Relaxed structures: TiSi

The outermost plane of Ti on both faces of a (010) film of TiSi was replaced by Zr, Mo or Hf. The film has 10 atoms in its cell. They relaxed, at the in-plane lattice that an earlier step gave it.

A (010) film of TiSi, about 10 Å thick, relaxed in LDA (Quantum ESPRESSO):
10
Lattice="3.5869 0 0 0 3.7658 0 0 0 21.1403" pbc="T T F"
Ti 1.793 0 6.477
Si 0 1.883 6.575
Ti 0 0 8.507
Si 1.793 1.883 8.509
Ti 1.793 0 10.57
Si 0 1.883 10.57
Ti 0 0 12.633
Si 1.793 1.883 12.632
Si 0 1.883 14.565
Ti 1.793 0 14.664

A (010) film of TiSi, about 10 Å thick, with Zr for the outermost Ti, relaxed in LDA (Quantum ESPRESSO):
10
Lattice="3.5869 0 0 0 3.7658 0 0 0 21.222" pbc="T T F"
Zr 1.793 0 6.2
Si 0 1.883 6.583
Ti 0 0 8.472
Si 1.793 1.883 8.534
Ti 1.793 0 10.611
Si 0 1.883 10.611
Si 1.793 1.883 12.688
Ti 0 0 12.75
Si 0 1.883 14.639
Zr 1.793 0 15.022

A (010) film of TiSi, about 10 Å thick, with Mo for the outermost Ti, relaxed in LDA (Quantum ESPRESSO):
10
Lattice="3.5869 0 0 0 3.7658 0 0 0 21.222" pbc="T T F"
Mo 1.793 0 6.497
Si 0 1.883 6.526
Ti 0 0 8.473
Si 1.793 1.883 8.546
Ti 1.793 0 10.611
Si 0 1.883 10.611
Ti 0 0 12.749
Si 1.793 1.883 12.676
Mo 1.793 0 14.725
Si 0 1.883 14.696

A (010) film of TiSi, about 10 Å thick, with Hf for the outermost Ti, relaxed in LDA (Quantum ESPRESSO):
10
Lattice="3.5869 0 0 0 3.7658 0 0 0 21.222" pbc="T T F"
Hf 1.793 0 6.258
Si 0 1.883 6.519
Ti 0 0 8.464
Si 1.793 1.883 8.554
Ti 1.793 0 10.611
Si 0 1.883 10.611
Si 1.793 1.883 12.668
Ti 0 0 12.758
Si 0 1.883 14.703
Hf 1.793 0 14.964
